Relaxed structures: NaYP2O7

In NaYP2O7, one Na atom in 4 was replaced by Li, Ca or Zn. All runs used one cell of 44 atoms, in which the atoms and the lattice relaxed.

NaYP2O7 (P21), relaxed in PBEsol:
{"group": "P2_1", "cell": {"a": 7.064, "b": 5.367, "c": 8.693, "beta": 110.37}, "sites": [["Na", "2a", 0.1654, 0.4987, 0.0521], ["O", "2a", 0.0249, 0.2461, 0.2068], ["O", "2a", 0.0292, 0.7806, 0.2306], ["O", "2a", 0.1263, 0.0501, 0.4895], ["O", "2a", 0.2801, 0.0548, 0.0275], ["O", "2a", 0.3596, 0.0258, 0.3328], ["O", "2a", 0.3641, 0.6383, 0.773], ["O", "2a", 0.4934, 0.6987, 0.1886], ["P", "2a", 0.1245, 0.0232, 0.3156], ["P", "2a", 0.4477, 0.9778, 0.1864], ["Y", "2a", 0.2076, 0.0025, 0.7528]]}

Ca substituting for Na in NaYP2O7 (P21), 1 in 4, relaxed in PBEsol:
44
Lattice="-7.0876 5.35 0.0019 -7.1146 -5.3844 0.0571 4.0275 -0.0316 8.143" pbc="T T T"
O -5.245 0.207 0.242
O -12.262 0.422 0.312
Ca -6.16 -2.673 0.4
Na -6.105 2.64 0.471
O -11.254 -1.602 1.496
P -4.507 -0.153 1.538
O -4.242 -1.679 1.57
P -11.57 -0.105 1.589
O -7.517 -4.037 1.755
O -3.274 0.691 1.819
O -7.579 1.268 1.766
O -7.592 4.191 1.841
O -7.514 -1.251 1.854
O -10.381 0.744 1.996
Y -9.364 -2.697 2.065
Y -9.31 2.684 2.053
P -7.165 0.055 2.61
P -0.064 0.114 2.571
O -5.552 0.135 2.746
O -12.662 0.065 2.782
O -7.701 0.092 4.024
O -0.611 0.253 3.974
O -2.558 2.908 4.138
O -2.413 -2.441 4.216
O -4.561 -2.664 5.458
O -4.659 2.881 5.471
P -2.963 -2.593 5.612
P -3.045 2.788 5.569
Y -0.878 0.045 6.119
Y -7.918 -0.085 6.179
O -2.658 1.469 6.256
O -2.487 -3.843 6.383
O -6.771 -1.951 6.417
O 0.156 -1.915 6.421
O -2.643 -1.386 6.525
O -2.596 3.968 6.451
O 1.101 1.008 6.565
O -6.032 1.055 6.556
P -5.616 -2.9 6.678
P -5.717 2.549 6.657
Na 2.903 -0.141 7.717
Na -4.155 0.056 7.682
O -4.831 -2.585 7.965
O -4.977 2.871 7.963

Ca substituting for Na in NaYP2O7 (P21), 1 in 4, relaxed in HSE06:
44
Lattice="-7.1235 5.3951 -0.0111 -7.1598 -5.442 0.0362 4.0701 -0.0222 8.1923" pbc="T T T"
O -5.287 0.208 0.238
O -12.348 0.397 0.299
Ca -6.248 -2.726 0.41
Na -6.167 2.643 0.519
O -11.288 -1.564 1.504
P -4.575 -0.149 1.536
O -4.275 -1.653 1.559
P -11.675 -0.096 1.585
O -7.595 -4.106 1.797
O -3.382 0.718 1.846
O -7.674 1.238 1.796
O -7.683 4.236 1.839
O -7.6 -1.27 1.863
Y -9.452 -2.755 2.041
O -10.558 0.813 2.017
Y -9.393 2.693 2.038
P -7.245 0.023 2.611
P -0.102 0.089 2.593
O -12.794 0.008 2.737
O -5.643 0.102 2.711
O -7.741 0.046 4.027
O -0.619 0.196 3.996
O -2.568 2.894 4.148
O -2.391 -2.486 4.225
O -4.489 -2.727 5.503
O -4.621 2.908 5.519
P -2.904 -2.621 5.623
P -3.02 2.807 5.581
Y -7.905 -0.102 6.201
Y -0.84 0.076 6.161
O -2.643 1.501 6.27
O -2.401 -3.849 6.388
O -6.64 -1.897 6.435
O 0.268 -1.846 6.439
O -2.551 3.991 6.428
O -2.598 -1.408 6.511
O -6.078 1.146 6.549
O 1.13 1.086 6.572
P -5.563 -2.916 6.692
P -5.703 2.61 6.669
Na -4.144 0.081 7.624
Na 2.943 -0.17 7.718
O -4.787 -2.672 7.988
O -4.984 2.882 7.986

Zn substituting for Na in NaYP2O7 (P21), 1 in 4, spin-polarized, relaxed in PBEsol:
44
Lattice="-7.1115 5.36 0.0047 -7.09 -5.332 -0.0377 4.0802 0.0251 8.1796" pbc="T T T"
O -12.333 0.153 0.202
O -5.149 0.318 0.228
Na -6.078 2.692 0.382
Zn -6.059 -2.667 0.719
P -11.601 -0.166 1.506
P -4.478 -0.097 1.533
O -4.202 -1.613 1.595
O -7.572 1.283 1.618
O -4.192 3.672 1.638
O -7.51 -4.017 1.651
O -10.397 0.718 1.782
O -7.531 -1.209 1.936
O -3.237 0.71 1.872
O -7.609 4.172 1.915
Y -9.322 -2.651 1.994
Y -9.336 2.671 1.967
P -7.158 0.147 2.565
P -0.062 0.105 2.598
O -12.658 0.146 2.698
O -5.552 0.21 2.705
O -7.681 0.339 3.97
O -0.581 0.299 4.002
O -2.512 -2.427 4.078
O -2.418 2.928 4.172
O -4.591 -2.454 5.438
O -4.536 2.808 5.447
P -2.977 -2.505 5.518
P -2.931 2.83 5.593
Y -7.912 0.118 6.139
O -2.564 -3.808 6.208
O 0.301 -1.878 6.207
Y -0.78 0.048 6.166
O -6.861 -1.848 6.292
O -2.575 -1.269 6.325
O -2.494 1.561 6.332
O -2.583 4.059 6.439
P -5.651 -2.701 6.633
P -5.632 2.622 6.625
O -5.966 1.127 6.66
O 1.138 1.13 6.665
Na -4.007 0.002 7.677
Na 3.094 0.072 7.697
O -4.964 -2.272 7.937
O -4.963 3.084 7.924

Zn substituting for Na in NaYP2O7 (P21), 1 in 4, spin-polarized, relaxed in HSE06:
44
Lattice="-7.1527 5.4234 -0.0276 -7.125 -5.3867 -0.0515 4.1284 0.0086 8.2391" pbc="T T T"
O -12.425 0.029 0.147
O -5.179 0.308 0.221
Na -6.146 2.738 0.379
Zn -6.13 -2.612 0.842
P -11.702 -0.166 1.463
P -4.512 -0.049 1.534
O -4.188 -1.538 1.632
O -7.652 1.276 1.642
O -7.58 -4.063 1.706
O -10.566 0.795 1.703
O -4.181 3.765 1.684
O -7.544 -1.207 1.915
O -3.322 0.807 1.865
Y -9.419 2.7 1.933
O -7.71 4.255 1.881
Y -9.381 -2.663 1.983
O -12.779 0.129 2.622
P -7.201 0.146 2.558
P -0.096 0.093 2.614
O -5.608 0.238 2.674
O -0.57 0.242 4.027
O -7.715 0.28 3.959
O -2.505 -2.52 4.097
O -2.406 2.887 4.192
P -2.932 -2.568 5.54
O -4.537 -2.522 5.499
O -4.502 2.776 5.485
P -2.909 2.817 5.606
Y -7.926 0.08 6.147
O -2.509 -3.852 6.235
Y -0.734 0.034 6.204
O -6.789 -1.847 6.293
O 0.425 -1.845 6.259
O -2.518 -1.323 6.309
O -2.458 1.574 6.361
O -2.568 4.06 6.413
O -6.024 1.183 6.648
P -5.617 2.648 6.635
P -5.621 -2.727 6.662
O 1.163 1.179 6.713
Na -3.999 -0.004 7.624
Na 3.172 0.049 7.721
O -4.945 3.052 7.939
O -4.956 -2.304 7.967
